Relaxed structures: ZrSe3

In ZrSe3, one Se atom in 24 (site 2 of 3) was replaced by Si, Co or Ge. All runs used one cell of 32 atoms, in which the atoms and the lattice relaxed.

ZrSe3 (P21/m), relaxed in r2SCAN+rVV10:
{"group": "P2_1/m", "cell": {"a": 5.439, "b": 3.763, "c": 9.497, "beta": 97.58}, "sites": [["Se", "2e", 0.0442, 0.75, 0.8267], ["Se", "2e", 0.2629, 0.25, 0.5544], ["Se", "2e", 0.3862, 0.25, 0.1677], ["Zr", "2e", 0.2145, 0.75, 0.3435]]}

Si substituting for Se (site 2 of 3) in ZrSe3 (P21/m), 1 in 24, relaxed in r2SCAN+rVV10:
32
Lattice="-5.316 7.5125 0.1766 -5.316 -7.5125 0.1766 3.8068 0 9.271" pbc="T T T"
Se -0.839 1.01 1.517
Se -6.155 -2.888 1.694
Se -3.549 -2.805 1.692
Se -3.599 0.945 1.669
Se -3.599 4.689 1.669
Se -6.128 0.904 1.795
Se -6.128 4.731 1.795
Se -8.865 0.927 1.869
Zr 0.569 -0.97 3.12
Zr -4.746 -4.695 3.276
Zr -4.747 -0.908 3.297
Zr -4.799 2.817 3.267
Se -2.05 -0.825 4.186
Se -2.088 -4.695 4.256
Se -2.077 2.817 4.283
Se -7.366 -1.053 4.363
Se 0.623 0.974 5.146
Se -4.693 -2.852 5.323
Se -4.703 0.952 5.307
Se -4.703 4.683 5.307
Zr -2.023 -2.653 6.092
Zr -7.339 0.775 6.269
Zr -2.031 0.964 6.297
Zr -2.031 4.671 6.297
Se 2.075 -0.855 7.675
Se -1.228 -4.695 7.824
Se -0.723 -0.94 7.754
Se -3.241 -1.024 7.852
Se -6.039 -0.938 7.93
Se -3.184 2.817 7.948
Se -0.805 2.817 7.872
Si -2.997 -4.695 9.346

Si substituting for Se (site 2 of 3) in ZrSe3 (P21/m), 1 in 24, relaxed in rVV10:
32
Lattice="-5.4072 7.5927 0.2165 -5.4072 -7.5927 0.2165 3.8051 0 9.3515" pbc="T T T"
Se -0.904 1.016 1.537
Se -3.662 -2.83 1.732
Se -3.711 0.956 1.705
Se -3.711 4.739 1.705
Se -6.311 -2.914 1.754
Se -9.069 0.932 1.949
Se -6.285 0.912 1.856
Se -6.285 4.782 1.856
Zr 0.541 -0.983 3.153
Zr -4.867 -4.745 3.341
Zr -4.923 2.847 3.336
Zr -4.867 -0.915 3.369
Se -2.115 -0.829 4.249
Se -2.159 -4.745 4.321
Se -2.145 2.847 4.349
Se -7.522 -1.069 4.465
Se 0.608 0.989 5.21
Se -4.799 -2.887 5.427
Se -4.81 0.963 5.409
Se -4.81 4.731 5.409
Zr -2.083 -2.673 6.181
Zr -7.49 0.775 6.397
Zr -2.089 0.976 6.397
Zr -2.089 4.719 6.397
Se 2.095 -0.859 7.762
Se -1.265 -4.745 7.925
Se -0.742 -0.948 7.859
Se -3.312 -1.039 7.979
Se -0.826 2.847 7.978
Se -6.149 -0.95 8.076
Se -3.265 2.847 8.074
Si -3.123 -4.745 9.398

Co substituting for Se (site 2 of 3) in ZrSe3 (P21/m), 1 in 24, spin-polarized, relaxed in r2SCAN+rVV10:
32
Lattice="-5.319 7.5223 -0.0183 -5.319 -7.5223 -0.0183 4.1343 0 9.4627" pbc="T T T"
Se -3.244 -2.813 1.625
Se -8.563 0.932 1.606
Se -3.246 0.952 1.613
Se -3.246 4.689 1.613
Se -5.747 -2.817 1.655
Se -5.755 0.938 1.651
Se -0.428 0.936 1.673
Se -5.755 4.704 1.651
Zr -4.492 -4.701 3.178
Zr -4.489 -0.915 3.173
Zr -4.494 2.821 3.196
Zr -4.489 6.557 3.173
Se -1.833 -4.701 4.229
Se -7.163 -1.019 4.211
Se -1.844 -0.861 4.229
Se -1.827 2.821 4.296
Se -4.514 0.949 5.246
Se -4.514 4.693 5.246
Se -4.517 -2.819 5.266
Se 0.802 0.939 5.284
Zr -7.171 0.863 6.135
Zr -1.852 -2.744 6.153
Zr -1.86 0.952 6.294
Zr -1.86 4.69 6.294
Co -4.027 -4.701 6.708
Se -5.989 -0.883 7.848
Se -3.129 2.821 7.804
Se -3.013 -0.964 7.907
Se -0.67 -0.997 7.866
Se 2.306 -0.916 7.925
Se -2.049 -4.701 7.969
Se -0.705 2.821 8.08

Co substituting for Se (site 2 of 3) in ZrSe3 (P21/m), 1 in 24, spin-polarized, relaxed in rVV10:
32
Lattice="-5.4011 7.5971 -0.0591 -5.4011 -7.5971 -0.0591 4.2706 0 9.543" pbc="T T T"
Se -8.638 0.943 1.517
Se -5.787 -2.848 1.594
Se -3.237 -2.842 1.576
Se -5.796 0.952 1.596
Se -3.238 0.966 1.56
Se -5.796 4.746 1.596
Se -3.238 4.732 1.56
Se -0.386 0.948 1.654
Zr -4.52 -4.748 3.147
Zr -4.511 -0.918 3.133
Zr -4.511 6.616 3.133
Zr -4.519 2.849 3.166
Se -1.827 -4.748 4.241
Se -7.235 -1.031 4.174
Se -1.834 -0.868 4.233
Se -1.821 2.849 4.301
Se -4.555 0.957 5.25
Se -4.555 4.741 5.25
Se -4.563 -2.842 5.273
Se 0.838 0.943 5.332
Zr -7.26 0.862 6.135
Zr -1.859 -2.761 6.194
Zr -1.867 0.968 6.346
Zr -1.867 4.73 6.346
Co -4.012 -4.748 6.681
Se -0.651 -1.005 7.927
Se -6.052 -0.894 7.868
Se -3.171 2.849 7.861
Se -2.08 -4.748 8.033
Se -3.066 -0.969 7.953
Se 2.335 -0.931 8.013
Se -0.627 2.849 8.093

Ge substituting for Se (site 2 of 3) in ZrSe3 (P21/m), 1 in 24, relaxed in r2SCAN+rVV10:
32
Lattice="-5.3161 7.5135 0.1783 -5.3161 -7.5135 0.1783 3.8044 0 9.3342" pbc="T T T"
Se -0.825 0.978 1.582
Se -3.546 -2.809 1.717
Se -3.591 0.939 1.699
Se -3.591 4.696 1.699
Se -6.141 -2.857 1.761
Se -6.124 0.91 1.82
Se -6.124 4.725 1.82
Se -8.862 0.93 1.895
Zr 0.568 -0.965 3.147
Zr -4.742 -4.696 3.308
Zr -4.748 -0.913 3.325
Zr -4.796 2.818 3.297
Se -2.052 -0.833 4.221
Se -2.086 -4.696 4.28
Se -2.078 2.818 4.315
Se -7.368 -1.045 4.4
Se 0.624 0.975 5.179
Se -4.703 0.949 5.335
Se -4.703 4.686 5.335
Se -4.693 -2.853 5.357
Zr -2.019 -2.664 6.13
Zr -7.335 0.786 6.309
Zr -2.037 0.956 6.323
Zr -2.037 4.679 6.323
Se 2.075 -0.845 7.715
Se -1.222 -4.696 7.83
Se -0.725 -0.937 7.792
Se -3.241 -1.033 7.893
Se -0.813 2.818 7.884
Se -6.041 -0.941 7.97
Se -3.183 2.818 7.992
Ge -3.089 -4.696 9.398

Ge substituting for Se (site 2 of 3) in ZrSe3 (P21/m), 1 in 24, relaxed in rVV10:
32
Lattice="-5.4066 7.5923 0.2156 -5.4066 -7.5923 0.2156 3.8063 0 9.4122" pbc="T T T"
Se -0.889 0.981 1.607
Se -3.699 0.952 1.729
Se -3.699 4.743 1.729
Se -6.296 -2.879 1.822
Se -3.657 -2.833 1.75
Se -6.277 0.918 1.875
Se -6.277 4.776 1.875
Se -9.063 0.935 1.966
Zr 0.543 -0.978 3.177
Zr -4.86 -4.745 3.368
Zr -4.863 -0.92 3.393
Zr -4.917 2.847 3.36
Se -2.156 -4.745 4.341
Se -2.115 -0.839 4.281
Se -2.144 2.847 4.379
Se -7.522 -1.059 4.497
Se 0.61 0.99 5.242
Se -4.808 0.96 5.432
Se -4.808 4.734 5.432
Se -4.796 -2.888 5.457
Zr -2.077 -2.686 6.218
Zr -7.484 0.788 6.434
Zr -2.096 0.966 6.421
Zr -2.096 4.728 6.421
Se 2.095 -0.847 7.805
Se -1.243 -4.745 7.921
Se -0.742 -0.945 7.895
Se -3.312 -1.051 8.02
Se -0.833 2.847 7.981
Se -6.149 -0.953 8.11
Se -3.264 2.847 8.117
Ge -3.218 -4.745 9.44
